Relaxed structures: VPt4Si5

In VPt4Si5, every Pt atom was replaced by Co, Ni, Pd or Ir. Each began in the structure of VPt4Si5, and the atoms and the lattice relaxed within its symmetry.

VCo4Si5 (P3m1), relaxed in PBEsol:
{"group": "P3m1", "cell": {"a": 3.616, "c": 11.114}, "sites": [["Co", "1b", "1/3", "2/3", 0.1434], ["Co", "1b", "1/3", "2/3", 0.3572], ["Co", "1c", "2/3", "1/3", 0.6442], ["Co", "1c", "2/3", "1/3", 0.8529], ["Si", "1a", 0, 0, 0.251], ["Si", "1a", 0, 0, 0.7452], ["Si", "1b", "1/3", "2/3", 0.9337], ["Si", "1c", "2/3", "1/3", 0.059], ["Si", "1c", "2/3", "1/3", 0.436], ["V", "1b", "1/3", "2/3", 0.5775]]}

VCo4Si5 (P3m1), relaxed in HSE06:
{"group": "P3m1", "cell": {"a": 3.602, "c": 11.154}, "sites": [["Co", "1b", "1/3", "2/3", 0.1433], ["Co", "1b", "1/3", "2/3", 0.3581], ["Co", "1c", "2/3", "1/3", 0.6434], ["Co", "1c", "2/3", "1/3", 0.8535], ["Si", "1a", 0, 0, 0.2511], ["Si", "1a", 0, 0, 0.7415], ["Si", "1b", "1/3", "2/3", 0.934], ["Si", "1c", "2/3", "1/3", 0.0578], ["Si", "1c", "2/3", "1/3", 0.437], ["V", "1b", "1/3", "2/3", 0.5802]]}

VNi4Si5 (P3m1), relaxed in PBEsol:
{"group": "P3m1", "cell": {"a": 3.686, "c": 10.976}, "sites": [["Ni", "1b", "1/3", "2/3", 0.1421], ["Ni", "1b", "1/3", "2/3", 0.3587], ["Ni", "1c", "2/3", "1/3", 0.6442], ["Ni", "1c", "2/3", "1/3", 0.8555], ["Si", "1a", 0, 0, 0.2516], ["Si", "1a", 0, 0, 0.7392], ["Si", "1b", "1/3", "2/3", 0.9347], ["Si", "1c", "2/3", "1/3", 0.0663], ["Si", "1c", "2/3", "1/3", 0.4327], ["V", "1b", "1/3", "2/3", 0.5751]]}

VNi4Si5 (P3m1), relaxed in HSE06:
{"group": "P3m1", "cell": {"a": 3.684, "c": 10.989}, "sites": [["Ni", "1b", "1/3", "2/3", 0.1424], ["Ni", "1b", "1/3", "2/3", 0.3599], ["Ni", "1c", "2/3", "1/3", 0.6427], ["Ni", "1c", "2/3", "1/3", 0.855], ["Si", "1a", 0, 0, 0.2547], ["Si", "1a", 0, 0, 0.7366], ["Si", "1b", "1/3", "2/3", 0.9366], ["Si", "1c", "2/3", "1/3", 0.0655], ["Si", "1c", "2/3", "1/3", 0.4319], ["V", "1b", "1/3", "2/3", 0.5748]]}

VPd4Si5 (P3m1), relaxed in PBEsol:
{"group": "P3m1", "cell": {"a": 3.883, "c": 12.033}, "sites": [["Pd", "1b", "1/3", "2/3", 0.1406], ["Pd", "1b", "1/3", "2/3", 0.3612], ["Pd", "1c", "2/3", "1/3", 0.6425], ["Pd", "1c", "2/3", "1/3", 0.8598], ["Si", "1a", 0, 0, 0.2548], ["Si", "1a", 0, 0, 0.7294], ["Si", "1b", "1/3", "2/3", 0.9389], ["Si", "1c", "2/3", "1/3", 0.0618], ["Si", "1c", "2/3", "1/3", 0.4405], ["V", "1b", "1/3", "2/3", 0.5707]]}

VPd4Si5 (P3m1), relaxed in HSE06:
{"group": "P3m1", "cell": {"a": 3.873, "c": 12.169}, "sites": [["Pd", "1b", "1/3", "2/3", 0.1406], ["Pd", "1b", "1/3", "2/3", 0.3599], ["Pd", "1c", "2/3", "1/3", 0.6434], ["Pd", "1c", "2/3", "1/3", 0.8599], ["Si", "1a", 0, 0, 0.2569], ["Si", "1a", 0, 0, 0.7259], ["Si", "1b", "1/3", "2/3", 0.9416], ["Si", "1c", "2/3", "1/3", 0.0595], ["Si", "1c", "2/3", "1/3", 0.4441], ["V", "1b", "1/3", "2/3", 0.5682]]}

VIr4Si5 (P3m1), relaxed in PBEsol:
{"group": "P3m1", "cell": {"a": 3.815, "c": 12.133}, "sites": [["Ir", "1b", "1/3", "2/3", 0.1394], ["Ir", "1b", "1/3", "2/3", 0.3627], ["Ir", "1c", "2/3", "1/3", 0.6414], ["Ir", "1c", "2/3", "1/3", 0.8614], ["Si", "1a", 0, 0, 0.2531], ["Si", "1a", 0, 0, 0.7361], ["Si", "1b", "1/3", "2/3", 0.9387], ["Si", "1c", "2/3", "1/3", 0.0595], ["Si", "1c", "2/3", "1/3", 0.4392], ["V", "1b", "1/3", "2/3", 0.5685]]}

VIr4Si5 (P3m1), relaxed in HSE06:
{"group": "P3m1", "cell": {"a": 3.816, "c": 12.153}, "sites": [["Ir", "1b", "1/3", "2/3", 0.1396], ["Ir", "1b", "1/3", "2/3", 0.3636], ["Ir", "1c", "2/3", "1/3", 0.6413], ["Ir", "1c", "2/3", "1/3", 0.8634], ["Si", "1a", 0, 0, 0.254], ["Si", "1a", 0, 0, 0.7296], ["Si", "1b", "1/3", "2/3", 0.9391], ["Si", "1c", "2/3", "1/3", 0.0592], ["Si", "1c", "2/3", "1/3", 0.44], ["V", "1b", "1/3", "2/3", 0.5703]]}

VNi4Si5 (P3m1), held on the lattice of VPt4Si5, relaxed in r2SCAN:
{"group": "P3m1", "cell": {"a": 3.933, "c": 12.025}, "sites": [["Ni", "1b", "1/3", "2/3", 0.1487], ["Ni", "1b", "1/3", "2/3", 0.362], ["Ni", "1c", "2/3", "1/3", 0.634], ["Ni", "1c", "2/3", "1/3", 0.8772], ["Si", "1a", 0, 0, 0.2601], ["Si", "1a", 0, 0, 0.6927], ["Si", "1b", "1/3", "2/3", 0.9532], ["Si", "1c", "2/3", "1/3", 0.0722], ["Si", "1c", "2/3", "1/3", 0.4339], ["V", "1b", "1/3", "2/3", 0.5659]]}

VNi4Si5 (P3m1), held on the lattice of VPt4Si5, relaxed in PBEsol:
{"group": "P3m1", "cell": {"a": 3.921, "c": 11.973}, "sites": [["Ni", "1b", "1/3", "2/3", 0.1459], ["Ni", "1b", "1/3", "2/3", 0.3627], ["Ni", "1c", "2/3", "1/3", 0.6395], ["Ni", "1c", "2/3", "1/3", 0.8677], ["Si", "1a", 0, 0, 0.2591], ["Si", "1a", 0, 0, 0.7038], ["Si", "1b", "1/3", "2/3", 0.9456], ["Si", "1c", "2/3", "1/3", 0.0682], ["Si", "1c", "2/3", "1/3", 0.4373], ["V", "1b", "1/3", "2/3", 0.57]]}

VNi4Si5 (P3m1), held on the lattice of VPt4Si5, relaxed in HSE06:
{"group": "P3m1", "cell": {"a": 3.92, "c": 11.981}, "sites": [["Ni", "1b", "1/3", "2/3", 0.1464], ["Ni", "1b", "1/3", "2/3", 0.3631], ["Ni", "1c", "2/3", "1/3", 0.6365], ["Ni", "1c", "2/3", "1/3", 0.8692], ["Si", "1a", 0, 0, 0.2648], ["Si", "1a", 0, 0, 0.6969], ["Si", "1b", "1/3", "2/3", 0.9497], ["Si", "1c", "2/3", "1/3", 0.0673], ["Si", "1c", "2/3", "1/3", 0.4378], ["V", "1b", "1/3", "2/3", 0.5684]]}
